Crystal record: W5Au (Cmmm)

W5Au was built from Nb5Au (Cmmm) by replacing Nb by Ta, then replacing Ta by W.

r2SCAN: meta-GGA DFT (our DFT code), gave the structure
HSE06: hybrid DFT (our DFT code), relaxed for itself
PBEsol: plane-wave DFT (our DFT code), relaxed for itself
PBEsol+SOC: plane-wave DFT (VASP), at the r2SCAN geometry

Computing times, on virtual CPUs of a shared AMD EPYC server
Method | k-points | One run
r2SCAN (our DFT code) | 8×8×11 | 60 s on 1 CPU
r2SCAN (VASP) | 8×8×11 | not given
PBEsol (our DFT code) | 8×8×11 | 37 s on 1 CPU
PBEsol+SOC (VASP) | 8×8×11 | not given
MS-PBEl (VASP) | 8×8×11 | not given
r2SCAN+SOC (our DFT code) | 8×8×11 | 99 s on 2 CPUs
HSE06 (our DFT code) | 7×7×9 | 37 s on 6 CPUs
One run is the wall time to compute the 6-atom cell from scratch, at fixed geometry with those k-points, plus any analysis of its bands, orbitals and charges, which differs between methods.

A machine-learned potential finds that this structure, once disturbed, distorts and gains at least 9 meV per atom. HSE06 tends to make a metal's bands too wide and its moments too large, so a GGA is often nearer to measurement. The density of states is a broadened average over interpolated bands, and can be 20% or more from the value at the Fermi level itself.

Property | Method and value
Formation energy (eV/atom) | r2SCAN gives 0.303, HSE06 gives 0.332, PBEsol gives 0.262
Volume per atom (Å³) | r2SCAN gives 16.08, HSE06 gives 15.99, PBEsol gives 15.85
Density of states at E_F (states/eV per atom) | r2SCAN gives 0.50, HSE06 gives 0.34, PBEsol gives 0.57, PBEsol+SOC gives 0.56
Highest phonon at Γ (cm⁻¹) | r2SCAN gives 205, HSE06 gives 210, PBEsol gives 205

It has no band gap in r2SCAN, and the states at the Fermi level are mainly W d. It has none in HSE06 either.

At 0 K, r2SCAN finds no imaginary vibration at the zone centre, though PBEsol finds almost no stiffness against one strain. In r2SCAN it is unstable against its elements.

data_W5Au
_symmetry_space_group_name_H-M 'Cmmm'
_symmetry_Int_Tables_number 65
_cell_length_a 4.429
_cell_length_b 13.276
_cell_length_c 3.281
_cell_angle_alpha 90
_cell_angle_beta 90
_cell_angle_gamma 90
loop_
_atom_site_label
_atom_site_fract_x
_atom_site_fract_y
_atom_site_fract_z
W1 0 0 0
W2 0 0.3288 0
W3 0 0.1623 0.5
Au1 0 0.5 0.5